Triclinic Re2SeTe3 from first principles

The starting structure is a calculated one from the Open Quantum Materials Database.

HSE06+D3: hybrid DFT (VASP), gave the structure
r2SCAN+D3(BJ): meta-GGA DFT (our DFT code), relaxed for itself
SevenNet-0+D3(BJ): machine-learned potential, relaxed for itself

Computing times, on virtual CPUs of a shared AMD EPYC server
Method | k-points | One run
HSE06+D3 (VASP) | 2×2×2 | not given
r2SCAN+D3(BJ) (our DFT code) | 4×4×4 | 2.6 min on 1 CPU
r2SCAN+rVV10 (VASP) | 4×4×4 | not given
SevenNet-0+D3(BJ) | n/a | under 1 s on 1 CPU
One run is the wall time to compute the 12-atom cell from scratch, at fixed geometry with those k-points, plus any analysis of its bands, orbitals and charges, which differs between methods. Semilocal runs correct the energies, forces and stresses of HSE06+D3 (VASP) for a coarse k-mesh, and a single run's time leaves them out.

Spin-orbit coupling is left out of the properties listed below, though the crystal holds Re and Te. HSE06+D3 (VASP): In tests on layered crystals, this functional mostly had a layer's own lattice within 1%, but put the layers 2 to 3% too far apart. The HSE06+D3 k-mesh is coarse, which can put its gap about 0.1 eV off.

The crystal is triclinic, P-1 (No. 2), with a = 6.879 Å, b = 7.040 Å, c = 7.137 Å, α = 74.9°, β = 76.8°, γ = 61.1°. Its sites are Se 2i (0.102, 0.392, 0.271); Te 2i (0.159, 0.864, 0.191), 2i (0.648, 0.342, 0.264), 2i (0.388, 0.104, 0.779); Re 2i (0.012, 0.299, 0.004), 2i (0.421, 0.323, 0.012).

At 0 K, rVV10 in our DFT code finds no imaginary vibration at the zone centre.

Property | Method and value
Band gap (eV) | HSE06+D3 gives 0.91, r2SCAN+D3(BJ) gives 0.54
Formation energy (eV/atom) | r2SCAN+D3(BJ) gives −0.213, SevenNet-0+D3(BJ) gives −0.206
Volume per atom (Å³) | HSE06+D3 gives 24.18, r2SCAN+D3(BJ) gives 24.58, SevenNet-0+D3(BJ) gives 23.36
Bulk modulus (GPa) | SevenNet-0+D3(BJ) gives 44
Harmonic-mean electron mass (m_e) | r2SCAN+D3(BJ) gives 1.260
Harmonic-mean hole mass (m_e) | r2SCAN+D3(BJ) gives 0.61

In HSE06+D3 the gap is indirect. rVV10 in our DFT code disagrees on the formation energy, giving −0.082 eV/atom.